Relaxed structures: Sr4RhAg

Films of Sr4RhAg were cut with (001), (010) or (110) faces. Each has the bulk's composition, and bare surfaces. Indices refer to the conventional cell of the ordered crystal (C2/c). The in-plane lattice was held at the bulk's, and all atoms relaxed.

Sr4RhAg (C2/c), relaxed in PBEsol:
{"group": "C2/c", "cell": {"a": 9.772, "b": 14.38, "c": 6.815, "beta": 122.55}, "sites": [["Ag", "4e", 0, 0.364, 0.25], ["Rh", "4e", 0, 0.0002, 0.75], ["Sr", "8f", 0.1184, 0.1709, 0.5901], ["Sr", "8f", 0.2112, 0.4389, 0.782]]}

Sr4RhAg (C2/c), relaxed in r2SCAN+D3(BJ)-ATM:
{"group": "C2/c", "cell": {"a": 9.898, "b": 14.474, "c": 6.946, "beta": 123.33}, "sites": [["Ag", "4e", 0, 0.3636, 0.25], ["Rh", "4e", 0, 0.0005, 0.75], ["Sr", "8f", 0.1185, 0.1715, 0.5925], ["Sr", "8f", 0.2111, 0.4391, 0.78]]}

The (001) surface of Sr4RhAg (C2/c), 11.5 Å film, relaxed in r2SCAN:
24
Lattice="8.8414 0.021 0 -3.235 8.2283 0 0 0 23.4564" pbc="T T F"
Sr -1.094 2.845 6.431
Sr -1.997 8.014 6.795
Sr 3.555 4.926 7.112
Rh 1.574 2.769 7.88
Ag 3.729 8.146 7.888
Sr 4.151 1.48 8.785
Sr 0.321 5.36 8.837
Sr 0.183 1.538 10.007
Rh 2.59 3.933 10.104
Sr 5.622 4.673 10.721
Sr 2.899 7.07 10.942
Ag -0.564 7.463 11
Ag 6.87 1.816 12.456
Sr 3.407 2.209 12.515
Sr 0.685 4.606 12.736
Rh 3.716 5.346 13.353
Sr -2.718 7.721 13.45
Sr 5.985 3.92 14.62
Sr 2.156 7.799 14.671
Ag 2.577 1.133 15.569
Rh 4.732 6.51 15.576
Sr 2.752 4.353 16.345
Sr 8.303 1.265 16.661
Sr -1.441 6.413 17.025

The (001) surface of Sr4RhAg (C2/c), 11.5 Å film, relaxed in PBEsol:
24
Lattice="8.693 -0.0005 0 -3.2004 8.0824 0 0 0 23.4564" pbc="T T F"
Sr 7.581 2.786 6.524
Sr -1.954 7.94 6.829
Sr 3.568 4.818 7.215
Rh 1.546 2.716 7.904
Ag 3.652 7.988 7.927
Sr 0.34 5.295 8.822
Sr 4.089 1.454 8.875
Sr 0.202 1.514 10.035
Rh 2.564 3.884 10.17
Sr 5.56 4.567 10.776
Sr 2.852 6.936 10.936
Ag -0.569 7.316 11.017
Ag 6.747 1.775 12.439
Sr 3.327 2.155 12.521
Sr 0.619 4.524 12.681
Rh 3.615 5.207 13.287
Sr -2.716 7.577 13.421
Sr 5.838 3.796 14.634
Sr 2.089 7.637 14.582
Ag 2.526 1.103 15.53
Rh 4.632 6.375 15.553
Sr 2.611 4.273 16.242
Sr 8.133 1.15 16.628
Sr -1.402 6.305 16.932

The (001) surface of Sr4RhAg (C2/c), 11.5 Å film, relaxed in r2SCAN+D3(BJ)-ATM:
24
Lattice="8.7679 0.0249 0 -3.2043 8.1614 0 0 0 23.4564" pbc="T T F"
Sr -1.1 2.822 6.439
Sr -1.956 7.944 6.79
Sr 3.535 4.887 7.1
Rh 1.568 2.743 7.881
Ag 3.704 8.069 7.906
Sr 4.131 1.473 8.805
Sr 0.322 5.318 8.842
Sr 0.189 1.514 10.008
Rh 2.574 3.906 10.128
Sr 5.592 4.653 10.715
Sr 2.872 7.02 10.947
Ag -0.565 7.393 11.013
Ag 6.824 1.815 12.443
Sr 3.386 2.188 12.509
Sr 0.667 4.556 12.742
Rh 3.684 5.302 13.328
Sr -2.698 7.67 13.448
Sr 5.936 3.89 14.615
Sr 2.128 7.735 14.652
Ag 2.554 1.14 15.55
Rh 4.69 6.466 15.576
Sr 2.723 4.322 16.356
Sr 8.214 1.265 16.666
Sr -1.409 6.362 17.017

The (010) surface of Sr4RhAg (C2/c), 14.4 Å film, relaxed in r2SCAN:
24
Lattice="8.4464 0.0256 0 -1.2569 6.8887 0 0 0 25.103" pbc="T T F"
Sr 5.309 0.239 6.439
Sr 2.509 3.231 6.439
Ag -0.314 1.722 7.266
Sr 5.93 3.932 7.972
Sr 0.631 6.427 7.972
Rh 3.909 1.735 8.795
Rh 3.281 5.179 8.769
Sr 6.566 0.466 9.834
Sr 1.252 3.004 9.834
Ag -0.943 5.167 10.932
Sr 4.574 3.646 11.368
Sr 1.987 6.712 11.368
Sr 0.351 3.633 13.735
Sr 6.21 6.725 13.735
Ag 3.281 5.179 14.171
Sr 2.343 0.453 15.269
Sr 5.475 3.017 15.269
Rh -0.314 1.722 16.308
Rh -0.943 5.167 16.334
Sr 1.707 3.919 17.131
Sr 4.854 6.439 17.131
Ag 3.909 1.735 17.837
Sr 1.086 0.226 18.664
Sr 6.732 3.244 18.664

The (010) surface of Sr4RhAg (C2/c), 14.4 Å film, relaxed in PBEsol:
24
Lattice="8.3829 0.0007 0 -1.2671 6.6965 0 0 0 25.103" pbc="T T F"
Sr 5.254 0.229 6.536
Sr 2.495 3.12 6.536
Ag -0.317 1.674 7.328
Sr 5.882 3.83 8.04
Sr 0.601 6.216 8.04
Rh 3.241 5.023 8.849
Rh 3.875 1.674 8.865
Sr 6.518 0.467 9.888
Sr 1.231 2.882 9.888
Ag -0.95 5.022 10.938
Sr 4.52 3.543 11.388
Sr 1.962 6.502 11.388
Sr 0.328 3.543 13.715
Sr 6.154 6.502 13.715
Ag 3.241 5.023 14.165
Sr 2.327 0.466 15.215
Sr 5.422 2.883 15.215
Rh -0.317 1.674 16.238
Rh -0.95 5.022 16.254
Sr 1.69 3.829 17.063
Sr 4.792 6.216 17.063
Ag 3.875 1.674 17.776
Sr 1.063 0.228 18.567
Sr 6.687 3.121 18.567

The (010) surface of Sr4RhAg (C2/c), 14.4 Å film, relaxed in r2SCAN+D3(BJ)-ATM:
24
Lattice="8.4063 0.0159 0 -1.2586 6.8313 0 0 0 25.103" pbc="T T F"
Sr 5.29 0.234 6.462
Sr 2.487 3.197 6.462
Ag -0.315 1.708 7.303
Sr 5.902 3.904 7.997
Sr 0.616 6.359 7.997
Rh 3.888 1.716 8.822
Rh 3.259 5.131 8.799
Sr 6.536 0.467 9.865
Sr 1.241 2.965 9.865
Ag -0.944 5.123 10.942
Sr 4.549 3.607 11.383
Sr 1.97 6.656 11.383
Sr 0.345 3.599 13.72
Sr 6.173 6.664 13.72
Ag 3.259 5.131 14.162
Sr 2.333 0.459 15.238
Sr 5.444 2.973 15.238
Rh -0.315 1.708 16.281
Rh -0.944 5.123 16.304
Sr 1.699 3.896 17.106
Sr 4.819 6.367 17.106
Ag 3.888 1.716 17.8
Sr 1.087 0.226 18.641
Sr 6.69 3.205 18.641

The (110) surface of Sr4RhAg (C2/c), 14.3 Å film, relaxed in r2SCAN:
24
Lattice="7.0022 -0.0234 0 -2.7278 8.4103 0 0 0 25.3533" pbc="T T F"
Sr -0.937 4.667 6.521
Ag -1.691 7.972 6.691
Sr 2.632 2.454 7.004
Sr 2.558 6.29 7.358
Sr 6.189 1.578 8.772
Rh 0.925 4.247 8.949
Rh 4.366 4.203 8.954
Sr -0.86 6.866 9.493
Sr 2.692 2.293 10.702
Sr 2.668 5.921 11.105
Sr -0.807 3.836 11.596
Ag 0.169 0.444 11.726
Ag 3.612 3.886 13.628
Sr 4.587 0.494 13.757
Sr -1.615 6.819 14.249
Sr 1.089 2.037 14.651
Sr 1.912 5.874 15.86
Rh 2.856 0.083 16.405
Rh 6.417 0.104 16.399
Sr 4.594 2.728 16.582
Sr -1.505 6.451 17.996
Sr 1.149 1.876 18.35
Ag 2.743 4.768 18.663
Sr 1.99 8.073 18.833

The (110) surface of Sr4RhAg (C2/c), 14.3 Å film, relaxed in PBEsol:
24
Lattice="6.8153 -0.0006 0 -2.628 8.2862 0 0 0 25.3533" pbc="T T F"
Sr -0.862 4.605 6.587
Ag -1.528 7.864 6.747
Sr 2.616 2.46 7.07
Sr 2.523 6.264 7.417
Sr 6.082 1.584 8.809
Rh 0.952 4.205 8.998
Rh 4.294 4.183 9.005
Sr -0.801 6.782 9.532
Sr 2.671 2.258 10.726
Sr 2.64 5.853 11.125
Sr -0.741 3.787 11.605
Ag 0.167 0.444 11.741
Ag 3.526 3.838 13.613
Sr 4.435 0.495 13.749
Sr -1.575 6.715 14.228
Sr 1.023 2.024 14.627
Sr 1.867 5.786 15.821
Rh 6.215 0.099 16.348
Rh 2.742 0.078 16.355
Sr 4.427 2.698 16.544
Sr -1.458 6.305 17.936
Sr 1.078 1.823 18.284
Ag 2.593 4.705 18.606
Sr 1.927 7.964 18.766

The (110) surface of Sr4RhAg (C2/c), 14.3 Å film, relaxed in r2SCAN+D3(BJ)-ATM:
24
Lattice="6.9462 -0.0171 0 -2.6987 8.3423 0 0 0 25.3533" pbc="T T F"
Sr -0.938 4.611 6.53
Ag -1.672 7.899 6.706
Sr 2.611 2.418 7.022
Sr 2.514 6.259 7.368
Sr 6.133 1.558 8.797
Rh 0.916 4.208 8.965
Rh 4.324 4.171 8.971
Sr -0.855 6.809 9.506
Sr 2.679 2.26 10.713
Sr 2.64 5.884 11.113
Sr -0.791 3.806 11.609
Ag 0.17 0.433 11.735
Ag 3.584 3.866 13.618
Sr 4.546 0.493 13.744
Sr -1.585 6.758 14.24
Sr 1.075 2.039 14.64
Sr 1.91 5.832 15.848
Rh 2.838 0.091 16.388
Rh 6.376 0.112 16.382
Sr 4.568 2.724 16.556
Sr -1.459 6.382 17.985
Sr 1.143 1.881 18.331
Ag 2.727 4.743 18.647
Sr 1.994 8.03 18.824
